Relaxed structures: Mn3Co2NiGe6

In Mn3Co2NiGe6, every Ge atom was replaced by Si, Ga or Pb. Each began in the structure of Mn3Co2NiGe6, and the atoms and the lattice relaxed within its symmetry.

Mn3Co2NiSi6 (Cmmm), spin-polarized, relaxed in r2SCAN (doubtful):
{"group": "Cmmm", "cell": {"a": 4.89, "b": 8.348, "c": 7.684}, "sites": [["Co", "4e", 0.25, 0.25, 0], ["Mn", "2c", 0, 0.5, 0.5], ["Mn", "4f", 0.25, 0.25, 0.5], ["Ni", "2b", 0, 0.5, 0], ["Si", "2a", 0, 0, 0], ["Si", "2d", 0, 0, 0.5], ["Si", "8n", 0, 0.329, 0.2447]]}

Mn3Co2NiPb6 (Cmmm), spin-polarized, relaxed in r2SCAN (doubtful):
{"group": "Cmmm", "cell": {"a": 5.608, "b": 9.771, "c": 9.387}, "sites": [["Co", "4e", 0.25, 0.25, 0], ["Mn", "2c", 0, 0.5, 0.5], ["Mn", "4f", 0.25, 0.25, 0.5], ["Ni", "2b", 0, 0.5, 0], ["Pb", "2a", 0, 0, 0], ["Pb", "2d", 0, 0, 0.5], ["Pb", "8n", 0, 0.3347, 0.2321]]}

Mn3Co2NiSi6 (Cmmm), held on the lattice of Mn3Co2NiGe6, spin-polarized, relaxed in PBEsol:
{"group": "Cmmm", "cell": {"a": 4.994, "b": 8.506, "c": 7.874}, "sites": [["Co", "4e", 0.25, 0.25, 0], ["Mn", "2c", 0, 0.5, 0.5], ["Mn", "4f", 0.25, 0.25, 0.5], ["Ni", "2b", 0, 0.5, 0], ["Si", "2a", 0, 0, 0], ["Si", "2d", 0, 0, 0.5], ["Si", "8n", 0, 0.3286, 0.2465]]}

Mn3Co2NiSi6 (Cmmm), held on the lattice of Mn3Co2NiGe6, spin-polarized, relaxed in r2SCAN (doubtful):
{"group": "Cmmm", "cell": {"a": 5.033, "b": 8.594, "c": 7.962}, "sites": [["Co", "4e", 0.25, 0.25, 0], ["Mn", "2c", 0, 0.5, 0.5], ["Mn", "4f", 0.25, 0.25, 0.5], ["Ni", "2b", 0, 0.5, 0], ["Si", "2a", 0, 0, 0], ["Si", "2d", 0, 0, 0.5], ["Si", "8n", 0, 0.329, 0.2422]]}
